Relaxed structures: TiVO4

One point defect at a time was put into TiVO4: O vacancy (next to 1 Ti and 2 V); O vacancy (next to 2 Ti and 1 V); Ti vacancy. The perfect cell has 24 atoms. Its lattice was held, and the atoms relaxed.

A neutral O vacancy (next to 2 Ti and 1 V) in TiVO4 (Cmmm), 24-atom cell, spin-polarized, relaxed in PBE (VASP):
{"group": "Imm2", "cell": {"a": 6.578, "b": 11.623, "c": 6.518}, "sites": [["O", "2a", 0, 0, 0.1969], ["O", "2a", 0, 0, 0.7962], ["O", "2b", 0, 0.5, 0.1717], ["O", "4d", 0, 0.2426, 0.2064], ["O", "4d", 0, 0.2521, 0.8058], ["O", "8e", 0.191, 0.3804, 0.5039], ["O", "8e", 0.2015, 0.1225, 0.499], ["Ti", "4d", 0, 0.1186, 0.9929], ["Ti", "4d", 0, 0.3563, 0.0245], ["V", "2a", 0, 0, 0.4906], ["V", "2b", 0, 0.5, 0.4522], ["V", "4d", 0, 0.2466, 0.51]]}
